Relaxed structures: ZnGeP2

In ZnGeP2, one Ge atom in 8 was replaced by Pd or Ag. All runs used one cell of 32 atoms, in which the atoms and the lattice relaxed.

Pd substituting for Ge in ZnGeP2 (I-42d), 1 in 8, relaxed in r2SCAN (VASP):
{"group": "I-4", "cell": {"a": 7.723, "c": 21.242}, "sites": [["Ge", "2a", 0, 0, 0], ["Ge", "2b", 0, 0, 0.5], ["Ge", "2c", 0, 0.5, 0.25], ["Ge", "8g", 0.2465, 0.7534, 0.8734], ["P", "8g", 0.0004, 0.2482, 0.0622], ["P", "8g", 0.0008, 0.75, 0.81], ["P", "8g", 0.002, 0.7472, 0.3127], ["P", "8g", 0.0045, 0.2482, 0.5634], ["Pd", "2d", 0, 0.5, 0.75], ["Zn", "4e", 0, 0, 0.2506], ["Zn", "4f", 0, 0.5, 0.5007], ["Zn", "8g", 0.2482, 0.2508, 0.8745]]}

Pd substituting for Ge in ZnGeP2 (I-42d), 1 in 8, relaxed in PBEsol (Quantum ESPRESSO):
{"group": "I-4", "cell": {"a": 7.689, "c": 21.16}, "sites": [["Ge", "2a", 0, 0, 0], ["Ge", "2b", 0, 0, 0.5], ["Ge", "2c", 0, 0.5, 0.25], ["Ge", "8g", 0.2455, 0.7535, 0.8732], ["P", "8g", 0.0007, 0.7503, 0.0622], ["P", "8g", 0.0012, 0.7485, 0.3126], ["P", "8g", 0.0015, 0.2505, 0.8097], ["P", "8g", 0.0034, 0.2493, 0.5635], ["Pd", "2d", 0, 0.5, 0.75], ["Zn", "4e", 0, 0, 0.2505], ["Zn", "4f", 0, 0.5, 0.5009], ["Zn", "8g", 0.2486, 0.2506, 0.8745]]}

Ag substituting for Ge in ZnGeP2 (I-42d), 1 in 8, spin-polarized, relaxed in r2SCAN (VASP):
{"group": "I-4", "cell": {"a": 7.692, "c": 21.597}, "sites": [["Ag", "2d", 0, 0.5, 0.75], ["Ge", "2a", 0, 0, 0], ["Ge", "2b", 0, 0, 0.5], ["Ge", "2c", 0, 0.5, 0.25], ["Ge", "8g", 0.2441, 0.2485, 0.1248], ["P", "8g", 0.0003, 0.2524, 0.06], ["P", "8g", 0.0008, 0.7563, 0.8156], ["P", "8g", 0.0026, 0.7475, 0.3125], ["P", "8g", 0.0036, 0.246, 0.5638], ["Zn", "4e", 0, 0, 0.2497], ["Zn", "4f", 0, 0.5, 0.5035], ["Zn", "8g", 0.2473, 0.7485, 0.1243]]}

Ag substituting for Ge in ZnGeP2 (I-42d), 1 in 8, spin-polarized, relaxed in PBEsol (Quantum ESPRESSO):
{"group": "I-4", "cell": {"a": 7.658, "c": 21.509}, "sites": [["Ag", "2d", 0, 0.5, 0.75], ["Ge", "2a", 0, 0, 0], ["Ge", "2b", 0, 0, 0.5], ["Ge", "2c", 0, 0.5, 0.25], ["Ge", "8g", 0.2442, 0.2475, 0.1251], ["P", "8g", 0.0006, 0.7462, 0.0601], ["P", "8g", 0.0015, 0.2447, 0.815], ["P", "8g", 0.0017, 0.749, 0.3124], ["P", "8g", 0.0025, 0.2471, 0.5639], ["Zn", "4e", 0, 0, 0.2494], ["Zn", "4f", 0, 0.5, 0.5037], ["Zn", "8g", 0.2472, 0.7478, 0.1243]]}
